Relaxed structures: MoRu4Co3

One point defect at a time was put into MoRu4Co3: Co vacancy (site 2 of 2); Mo-on-Co antisite (site 2 of 2); Ru-on-Co antisite (site 2 of 2). The perfect cell has 32 atoms. Its lattice was held, and the atoms relaxed.

MoRu4Co3 (Cmm2), spin-polarized, relaxed in PBEsol:
{"group": "Cmm2", "cell": {"a": 5.268, "b": 8.244, "c": 4.574}, "sites": [["Co", "2a", 0, 0, 0.6641], ["Co", "4d", 0.2448, 0, 0.1702], ["Mo", "2b", 0, 0.5, 0.6596], ["Ru", "4c", 0.25, 0.25, 0.8396], ["Ru", "4e", 0, 0.246, 0.3283]]}

A neutral Co vacancy (site 2 of 2) in MoRu4Co3 (Cmm2), 32-atom cell, spin-polarized, relaxed in PBEsol:
{"group": "Fmm2", "cell": {"a": 10.535, "b": 16.489, "c": 9.148}, "sites": [["Co", "4a", 0, 0, 0.1677], ["Co", "8b", 0.25, 0.25, 0.1668], ["Co", "8d", 0.1231, 0, 0.4127], ["Co", "8d", 0.1253, 0, 0.9194], ["Co", "16e", 0.1267, 0.2493, 0.9154], ["Mo", "8c", 0, 0.2495, 0.6709], ["Mo", "8d", 0.2446, 0, 0.6687], ["Ru", "8c", 0, 0.1213, 0.833], ["Ru", "8c", 0, 0.1224, 0.3373], ["Ru", "16e", 0.1242, 0.1266, 0.5799], ["Ru", "16e", 0.1247, 0.1244, 0.0812], ["Ru", "16e", 0.2492, 0.1268, 0.8352]]}

A neutral Co vacancy (site 2 of 2) in MoRu4Co3 (Cmm2), 32-atom cell, spin-polarized, relaxed in r2SCAN (doubtful):
{"group": "Fmm2", "cell": {"a": 10.656, "b": 16.621, "c": 9.211}, "sites": [["Co", "4a", 0, 0, 0.1658], ["Co", "8b", 0.25, 0.25, 0.1643], ["Co", "8d", 0.1277, 0, 0.9204], ["Co", "8d", 0.1286, 0, 0.4125], ["Co", "16e", 0.1251, 0.2494, 0.9154], ["Mo", "8c", 0, 0.2491, 0.673], ["Mo", "8d", 0.2449, 0, 0.6704], ["Ru", "8c", 0, 0.1194, 0.8331], ["Ru", "8c", 0, 0.1203, 0.3363], ["Ru", "16e", 0.1236, 0.1253, 0.5792], ["Ru", "16e", 0.1243, 0.1242, 0.0816], ["Ru", "16e", 0.2483, 0.1273, 0.8353]]}

A neutral Mo-on-Co antisite (site 2 of 2) in MoRu4Co3 (Cmm2), 32-atom cell, spin-polarized, relaxed in PBEsol:
{"group": "Fmm2", "cell": {"a": 10.535, "b": 16.489, "c": 9.148}, "sites": [["Co", "4a", 0, 0, 0.1668], ["Co", "8b", 0.25, 0.25, 0.1702], ["Co", "8d", 0.1228, 0, 0.9157], ["Co", "8d", 0.1232, 0, 0.4148], ["Co", "16e", 0.1281, 0.2497, 0.4123], ["Mo", "4a", 0, 0, 0.6699], ["Mo", "8c", 0, 0.249, 0.6691], ["Mo", "8d", 0.2455, 0, 0.1709], ["Ru", "8c", 0, 0.1226, 0.3369], ["Ru", "8c", 0, 0.1248, 0.8403], ["Ru", "16e", 0.1251, 0.1259, 0.0805], ["Ru", "16e", 0.1279, 0.1269, 0.5786], ["Ru", "16e", 0.2495, 0.1263, 0.8356]]}

A neutral Mo-on-Co antisite (site 2 of 2) in MoRu4Co3 (Cmm2), 32-atom cell, spin-polarized, relaxed in r2SCAN (doubtful):
{"group": "Fmm2", "cell": {"a": 10.656, "b": 16.621, "c": 9.211}, "sites": [["Co", "4a", 0, 0, 0.1642], ["Co", "8b", 0.25, 0.25, 0.1672], ["Co", "8d", 0.1254, 0, 0.414], ["Co", "8d", 0.1269, 0, 0.9156], ["Co", "16e", 0.1261, 0.2495, 0.4135], ["Mo", "4a", 0, 0, 0.6683], ["Mo", "8c", 0, 0.2485, 0.6702], ["Mo", "8d", 0.2439, 0, 0.1714], ["Ru", "8c", 0, 0.122, 0.337], ["Ru", "8c", 0, 0.1237, 0.84], ["Ru", "16e", 0.1248, 0.1258, 0.0811], ["Ru", "16e", 0.1278, 0.1263, 0.5788], ["Ru", "16e", 0.2491, 0.1267, 0.8357]]}

A neutral Ru-on-Co antisite (site 2 of 2) in MoRu4Co3 (Cmm2), 32-atom cell, spin-polarized, relaxed in PBEsol:
{"group": "Fmm2", "cell": {"a": 10.535, "b": 16.489, "c": 9.148}, "sites": [["Co", "4a", 0, 0, 0.1681], ["Co", "8b", 0.25, 0.25, 0.1689], ["Co", "8d", 0.1221, 0, 0.9145], ["Co", "8d", 0.1234, 0, 0.4154], ["Co", "16e", 0.1281, 0.2498, 0.4136], ["Mo", "8c", 0, 0.25, 0.1694], ["Mo", "8d", 0.2473, 0, 0.1708], ["Ru", "4a", 0, 0, 0.6689], ["Ru", "8c", 0, 0.1229, 0.3363], ["Ru", "8c", 0, 0.1245, 0.8387], ["Ru", "16e", 0.1252, 0.1253, 0.0801], ["Ru", "16e", 0.1267, 0.1263, 0.5791], ["Ru", "16e", 0.2499, 0.1268, 0.8359]]}

A neutral Ru-on-Co antisite (site 2 of 2) in MoRu4Co3 (Cmm2), 32-atom cell, spin-polarized, relaxed in r2SCAN (doubtful):
{"group": "Fmm2", "cell": {"a": 10.656, "b": 16.621, "c": 9.211}, "sites": [["Co", "4a", 0, 0, 0.1657], ["Co", "8b", 0.25, 0.25, 0.1667], ["Co", "8d", 0.1251, 0, 0.9153], ["Co", "8d", 0.1254, 0, 0.415], ["Co", "16e", 0.1257, 0.2497, 0.414], ["Mo", "8c", 0, 0.2498, 0.1704], ["Mo", "8d", 0.2472, 0, 0.1713], ["Ru", "4a", 0, 0, 0.6661], ["Ru", "8c", 0, 0.1224, 0.3364], ["Ru", "8c", 0, 0.1235, 0.8384], ["Ru", "16e", 0.1251, 0.1253, 0.0805], ["Ru", "16e", 0.1264, 0.1259, 0.5798], ["Ru", "16e", 0.2497, 0.1272, 0.836]]}
